Relaxed structures: NbCoAl

A uniaxial stress strained NbCoAl along [010]. Positive strain is tensile. Indices refer to the conventional cell of the ordered crystal (Amm2). On the hexagonal axes of the simpler crystal in which Al and Co aren't told apart, [010] is of the type <11-20>. The atoms and the rest of the lattice relaxed, so that the only stress is the imposed one.

NbCoAl (Amm2), relaxed in PBEsol (VASP):
{"group": "Amm2", "cell": {"a": 7.871, "b": 4.977, "c": 8.375}, "sites": [["Al", "4c", 0.2621, 0, 0.0088], ["Al", "4d", 0, 0.2432, 0.4075], ["Co", "2a", 0, 0, 0.1625], ["Co", "2b", 0.5, 0, 0.8286], ["Co", "4e", 0.5, 0.2391, 0.5851], ["Nb", "4c", 0.2069, 0, 0.6667], ["Nb", "4c", 0.3265, 0, 0.3364]]}

NbCoAl (Amm2), -1% uniaxial strain along [010], relaxed in PBEsol (VASP):
{"group": "Amm2", "cell": {"a": 7.887, "b": 4.927, "c": 8.395}, "sites": [["Al", "4c", 0.262, 0, 0.0085], ["Al", "4d", 0, 0.2435, 0.4074], ["Co", "2a", 0, 0, 0.1623], ["Co", "2b", 0.5, 0, 0.8289], ["Co", "4e", 0.5, 0.2399, 0.5856], ["Nb", "4c", 0.206, 0, 0.6667], ["Nb", "4c", 0.3265, 0, 0.3362]]}

NbCoAl (Amm2), -0.5% uniaxial strain along [010], relaxed in PBEsol (VASP):
{"group": "Amm2", "cell": {"a": 7.879, "b": 4.952, "c": 8.385}, "sites": [["Al", "4c", 0.2621, 0, 0.0086], ["Al", "4d", 0, 0.2433, 0.4075], ["Co", "2a", 0, 0, 0.1624], ["Co", "2b", 0.5, 0, 0.8287], ["Co", "4e", 0.5, 0.2395, 0.5853], ["Nb", "4c", 0.2064, 0, 0.6667], ["Nb", "4c", 0.3265, 0, 0.3363]]}

NbCoAl (Amm2), +0.5% uniaxial strain along [010], relaxed in PBEsol (VASP):
{"group": "Amm2", "cell": {"a": 7.862, "b": 5.002, "c": 8.366}, "sites": [["Al", "4c", 0.2621, 0, 0.0089], ["Al", "4d", 0, 0.243, 0.4076], ["Co", "2a", 0, 0, 0.1626], ["Co", "2b", 0.5, 0, 0.8284], ["Co", "4e", 0.5, 0.2386, 0.5849], ["Nb", "4c", 0.2072, 0, 0.6667], ["Nb", "4c", 0.3264, 0, 0.3365]]}

NbCoAl (Amm2), +1% uniaxial strain along [010], relaxed in PBEsol (VASP):
{"group": "Amm2", "cell": {"a": 7.854, "b": 5.027, "c": 8.357}, "sites": [["Al", "4c", 0.2622, 0, 0.009], ["Al", "4d", 0, 0.2428, 0.4076], ["Co", "2a", 0, 0, 0.1628], ["Co", "2b", 0.5, 0, 0.8282], ["Co", "4e", 0.5, 0.2382, 0.5847], ["Nb", "4c", 0.2075, 0, 0.6667], ["Nb", "4c", 0.3264, 0, 0.3366]]}

NbCoAl (Amm2), +1% uniaxial strain along [010], other dimensions held, relaxed in PBEsol (VASP):
{"group": "Amm2", "cell": {"a": 7.871, "b": 5.027, "c": 8.375}, "sites": [["Al", "4c", 0.2623, 0, 0.009], ["Al", "4d", 0, 0.2429, 0.4075], ["Co", "2a", 0, 0, 0.1627], ["Co", "2b", 0.5, 0, 0.8283], ["Co", "4e", 0.5, 0.2382, 0.5847], ["Nb", "4c", 0.2078, 0, 0.6666], ["Nb", "4c", 0.3265, 0, 0.3366]]}
